Computed properties of Ba3TaRu2O9 (P4/mmm)

This crystal was modelled from Ba3TaTi2O9 (P4/mmm; itself made from BaTiO3 by substitution) by replacing Ti by Ru.

Method
Our DFT code relaxed the cell in PBE, with our DFT code's soft PAW datasets, plane waves to 420 eV, Gaussian smearing of 0.1 eV. A copy was also relaxed with the machine-learned potential SevenNet-l3i5 and r2SCAN (our DFT code).

Computing times, on virtual CPUs of a shared Intel Xeon (Granite Rapids) server
Method | k-points | One run
PBE (our DFT code) | 8×8×3 | 2 min on 1 CPU
r2SCAN (our DFT code) | 8×8×3 | 90 s on 4 CPUs
SevenNet-l3i5 | n/a | 1.1 s on 1 CPU
One run is the wall time to compute the 15-atom cell from scratch, at fixed geometry with those k-points, plus any analysis of its bands, orbitals and charges, which differs between methods.

PBE often misses the gap of magnetic compounds like this one. Bulk Ba3TaRu2O9 was computed with parallel spins. At its relaxed geometry under PBE, one antiparallel start ends about 15 meV per magnetic atom lower, so the moment, gap and stability given are not the ground state's.

Structure
The crystal is tetragonal, P4/mmm (No. 123), with a = 4.068 Å, c = 12.286 Å. Its sites are O 4i (0, 1/2, 0.3308), 2g (0, 0, 0.1607), 2f (0, 1/2, 0), 1b (0, 0, 1/2); Ru 2g (0, 0, 0.3351); Ba 2h (1/2, 1/2, 0.1824), 1d (1/2, 1/2, 1/2); Ta 1a (0, 0, 0).

Properties
Property | Method and value
Formation energy (eV/atom) | PBE gives −2.199, SevenNet-l3i5 gives −2.175, r2SCAN gives −2.480
Spin moment per atom (μB) | PBE gives 0.22, r2SCAN gives 0.21
Volume per atom (Å³) | PBE gives 13.55, SevenNet-l3i5 gives 13.74, r2SCAN gives 13.28
Bulk modulus (GPa) | SevenNet-l3i5 gives 147

It has no band gap in PBE. In Quantum ESPRESSO, PBE converged to another spin state.

Stability
At 0 K, SevenNet-l3i5 finds no imaginary vibration in a supercell of 60 atoms.